Relaxed structures: BaPtSb

In BaPtSb, one Pt atom in 8 was replaced by Fe or Cu. All runs used one cell of 24 atoms, in which the atoms and the lattice relaxed.

BaPtSb (P-6m2), relaxed in PBE (VASP):
{"group": "P-6m2", "cell": {"a": 4.599, "c": 4.946}, "sites": [["Ba", "1e", "2/3", "1/3", 0], ["Pt", "1b", 0, 0, 0.5], ["Sb", "1d", "1/3", "2/3", 0.5]]}

Fe substituting for Pt in BaPtSb (P-6m2), 1 in 8, spin-polarized, relaxed in PBE (VASP):
{"group": "P-6m2", "cell": {"a": 9.172, "c": 9.964}, "sites": [["Ba", "2h", "1/3", "2/3", 0.2462], ["Ba", "6n", 0.3366, 0.1683, 0.2536], ["Fe", "1a", 0, 0, 0], ["Pt", "1b", 0, 0, 0.5], ["Pt", "3j", 0.0029, 0.5015, 0], ["Pt", "3k", 0.0003, 0.5002, 0.5], ["Sb", "1e", "2/3", "1/3", 0], ["Sb", "1f", "2/3", "1/3", 0.5], ["Sb", "3j", 0.1622, 0.3245, 0], ["Sb", "3k", 0.1671, 0.3343, 0.5]]}

Cu substituting for Pt in BaPtSb (P-6m2), 1 in 8, relaxed in PBE (VASP):
{"group": "P-6m2", "cell": {"a": 9.177, "c": 9.918}, "sites": [["Ba", "2h", "1/3", "2/3", 0.2461], ["Ba", "6n", 0.337, 0.1685, 0.2521], ["Cu", "1a", 0, 0, 0], ["Pt", "1b", 0, 0, 0.5], ["Pt", "3j", 0.0027, 0.5014, 0], ["Pt", "3k", 0.0006, 0.5003, 0.5], ["Sb", "1e", "2/3", "1/3", 0], ["Sb", "1f", "2/3", "1/3", 0.5], ["Sb", "3j", 0.1628, 0.3256, 0], ["Sb", "3k", 0.1669, 0.3338, 0.5]]}
